Crystal record: HfZrW2C2 (P3m1)

This crystal was modelled from HfWC (P3m1; itself made from Ta2C by substitution) by making a 1 + 1 superlattice of Hf and Zr (0001) planes.

How was it computed?
PBEsol: plane-wave DFT (VASP), gave the structure
PET-MAD-S 1.6: machine-learned potential, relaxed for itself
r2SCAN: meta-GGA DFT (GPAW), at the PBEsol geometry

Computing times, on virtual CPUs of a shared server
Method | k-points | One run
PBEsol (VASP) | 14×14×4 | not given
r2SCAN (GPAW) | 14×14×4 | 4 min on 4 CPUs
PET-MAD-S 1.6 | n/a | under 1 s on 1 CPU
One run is the wall time to compute the 6-atom cell from scratch, at fixed geometry with those k-points, plus any analysis of its bands, orbitals and charges, which differs between methods.

The density of states is a broadened average over interpolated bands, and can be 20% or more from the value at the Fermi level itself. The formation energy's elemental references include diamond-cubic C.

Where are the atoms?
The crystal is trigonal (P3m1). Its primitive cell in JSON:
{"lattice_angstrom": [[3.1047, 0.0, 0.0], [-1.5523, 2.6887, 0.0], [0.0, 0.0, 10.0282]], "species": ["C", "C", "Zr", "Hf", "W", "W"], "fractional": [[0.0, 0.0, 0.004], [0.0, 0.0, 0.509], [0.6667, 0.3333, 0.3711], [0.6667, 0.3333, 0.8704], [0.3333, 0.6667, 0.1211], [0.3333, 0.6667, 0.6244]]}

What does the calculation predict?
Property | Method and value
Formation energy (eV/atom) | PBEsol gives −0.425, PET-MAD-S 1.6 gives −0.451
Volume per atom (Å³) | PBEsol gives 13.95, PET-MAD-S 1.6 gives 14.05
Bulk modulus (GPa) | PET-MAD-S 1.6 gives 222
Density of states within 0.4 eV of E_F (states/eV per atom) | PBEsol gives 0.52, r2SCAN gives 0.39

It has no band gap in PBEsol, and the states at the Fermi level are mainly W d.

What is known of its stability?
At 0 K, PET-MAD-S 1.6 finds no imaginary vibration in a supercell of 24 atoms.